Computed properties of Na2NiF6 (Fm-3m)

Na2NiF6 was built from Rb2NiF6 (Fm-3m) by replacing Rb by Na.

Method
The geometry is from PBE (VASP, 520 eV cutoff) under symmetry constraints. Single-point runs followed with the hybrid HSE06 (VASP). Values from the machine-learned potential PET-OMat-S follow a separate relaxation.

Computing times, on virtual CPUs of a shared server
Method | k-points | One run
PBE (VASP) | 5×5×5 | not given
r2SCAN (GPAW) | 5×5×5 | 4.3 min on 2 CPUs
HSE06 (VASP) | 3×3×3 | not given
PET-OMat-S | n/a | under 1 s on 1 CPU
One run is the wall time to compute the 9-atom cell from scratch, at fixed geometry with those k-points, plus any analysis of its bands, orbitals and charges, which differs between methods.

A machine-learned potential finds that this structure, once disturbed, distorts and gains at least 27 meV per atom. The HSE06 k-mesh misses a band edge, which was reached by a step of 0.23 eV along the PBE bands. The properties listed below are for a state with no moment on Ni.

Properties
Property | Method and value
Band gap (eV) | PBE gives 1.52, HSE06 gives 3.96
Formation energy (eV/atom) | PBE gives −2.095
Volume per atom (Å³) | PBE gives 12.62, PET-OMat-S gives 12.46
Mean static permittivity | PBE gives 25.0
Bulk modulus (GPa) | PBE gives 29, PET-OMat-S gives 29
Harmonic-mean electron mass (m_e) | PBE gives 1.852

In PBE the gap is direct; the valence edge is mainly Ni d and F p; the conduction edge is mainly Ni d and F p.

Stability
At 0 K, PBE finds it unstable, with imaginary vibration at the zone centre (down to 101i cm⁻¹).

Structure
The crystal is cubic (Fm-3m). Its primitive cell in fractional coordinates:
a, b, c = 5.437, 5.437, 5.437 Å; α, β, γ = 60°, 60°, 60°
F 0.7658 0.2342 0.7658
F 0.2342 0.2342 0.7658
F 0.7658 0.7658 0.2342
F 0.2342 0.7658 0.2342
F 0.2342 0.7658 0.7658
F 0.7658 0.2342 0.2342
Ni 0 0 0
Na 0.75 0.75 0.75
Na 0.25 0.25 0.25

Ni has 6 F at 1.80 Å.